Relaxed structures: TaNb5AsP5

Shear strain was applied to TaNb5AsP5 between [001] and [010]. The strain is the decrease of the right angle between them, in hundredths of a radian. Indices refer to the conventional cell of the ordered crystal (Cm). Only the atoms relaxed in the strained cells.

TaNb5AsP5 (Cm), relaxed in PBEsol (GPAW):
{"group": "Cm", "cell": {"a": 11.826, "b": 3.331, "c": 10.035, "beta": 106.43}, "sites": [["As", "2a", 0.0806, 0, 0.6939], ["Nb", "2a", 0.0008, 0.5, 0.1675], ["Nb", "2a", 0.2505, 0, 0.2491], ["Nb", "2a", 0.2516, 0, 0.9207], ["Nb", "2a", 0.2526, 0, 0.5818], ["Nb", "2a", 0.497, 0, 0.8388], ["P", "2a", 0.0828, 0, 0.0291], ["P", "2a", 0.0843, 0, 0.3598], ["P", "2a", 0.3309, 0.5, 0.7783], ["P", "2a", 0.3326, 0.5, 0.4421], ["P", "2a", 0.3336, 0.5, 0.1121], ["Ta", "2a", 0.4983, 0, 0.4921]]}

TaNb5AsP5 (Cm), +0.75% shear strain between [001] and [010], relaxed in PBEsol (GPAW):
12
Lattice="-0.0125 -3.3306 0 -1.6666 1.659 -5.6714 10.0353 0.0376 -0.0003" pbc="T T T"
Ta 3.271 0.013 -5.653
Nb 6.755 0.025 -5.638
P 0.003 -1.665 -3.785
P 3.317 -1.653 -3.772
P 6.697 -1.64 -3.754
Nb 4.993 0.018 -2.865
Nb 8.398 0.032 -2.854
Nb 1.662 0.006 -2.842
P 3.328 0.013 -0.957
P 0.015 0 -0.939
As 6.693 0.025 -0.915
Nb 1.672 -1.659 -0.009

TaNb5AsP5 (Cm), +1.5% shear strain between [001] and [010], relaxed in PBEsol (GPAW):
12
Lattice="-0.025 -3.3306 0 -1.6603 1.6527 -5.6714 10.0353 0.0753 -0.0003" pbc="T T T"
Ta 3.271 0.025 -5.652
Nb 6.755 0.05 -5.638
P -0.003 -1.665 -3.785
P 3.311 -1.64 -3.773
P 6.691 -1.615 -3.754
Nb 4.993 0.036 -2.865
Nb 8.398 0.064 -2.853
Nb 1.662 0.012 -2.842
P 3.328 0.026 -0.957
P 0.015 -0.001 -0.939
As 6.693 0.05 -0.915
Nb 1.665 -1.652 -0.009

TaNb5AsP5 (Cm), +2.25% shear strain between [001] and [010], relaxed in PBEsol (GPAW):
12
Lattice="-0.0375 -3.3306 0 -1.6541 1.6465 -5.6714 10.0353 0.1129 -0.0003" pbc="T T T"
Ta 3.271 0.038 -5.652
Nb 6.755 0.074 -5.638
P -0.01 -1.665 -3.785
P 3.305 -1.628 -3.773
P 6.685 -1.59 -3.754
Nb 4.993 0.054 -2.865
Nb 8.398 0.096 -2.853
Nb 1.662 0.019 -2.841
P 3.328 0.04 -0.957
P 0.015 -0.001 -0.94
As 6.693 0.075 -0.915
Nb 1.659 -1.646 -0.009
